Computed properties of CdV2SnO6 (R3)

CdV2SnO6 was modelled from CdTi2SnO6 (R3; itself made from CdTiO3 by substitution) by replacing Ti by V.

Method
The geometry is from PBEsol (Quantum ESPRESSO, 60 Ry cutoff) under symmetry constraints. Single-point runs followed with PBEsol+U (VASP; U = 3 eV on Ti d, U = 3.25 eV on V d, U = 3.32 eV on Co d). Values from the machine-learned potential PET-OMat-S follow a separate relaxation.

Computing times, on virtual CPUs of a shared server
Method | k-points | One run
PBEsol (Quantum ESPRESSO) | 7×7×7 | 3.6 min on 16 CPUs
PBEsol+U (VASP) | 7×7×7 | not given
PET-OMat-S | n/a | under 1 s on 1 CPU
One run is the wall time to compute the 10-atom cell from scratch, at fixed geometry with those k-points, plus any analysis of its bands, orbitals and charges, which differs between methods.

A machine-learned potential finds that this structure, once disturbed, distorts and gains at least 9 meV per atom. The density of states is a broadened average over interpolated bands, and can be 20% or more from the value at the Fermi level itself. PBEsol often misses the gap of magnetic compounds like this one. The spins were started parallel, and another order may lie lower.

Structure
The crystal is trigonal (R3). Its primitive cell in extended XYZ format, in Å:
10
Lattice="-5.3366 2.5584 1.4771 -5.3366 0 -2.9542 -5.3366 -2.5584 1.4771" pbc="T T T"
O -9.121 1.955 0.041
O -9.121 -0.942 -1.714
O -9.121 -1.013 1.673
O -6.977 -1.903 -0.01
O -6.977 0.96 -1.643
O -6.977 0.943 1.653
V -2.481 0 0
V -13.451 0 0
Cd -5.778 0 0
Sn -10.047 0 0

Stability
At 0 K, PET-OMat-S finds it unstable, with imaginary vibration at the zone centre (down to 238i cm⁻¹).

Properties
Property | Method and value
Formation energy (eV/atom) | PBEsol gives −1.875
Spin moment per atom (μB) | PBEsol gives 0.20, PBEsol+U gives 0.20
Volume per atom (Å³) | PBEsol gives 12.10, PET-OMat-S gives 12.92
Density of states at E_F (states/eV per atom) | PBEsol gives 0.62, PBEsol+U gives 0.50

It has no band gap in PBEsol, and the states at the Fermi level are mainly V d.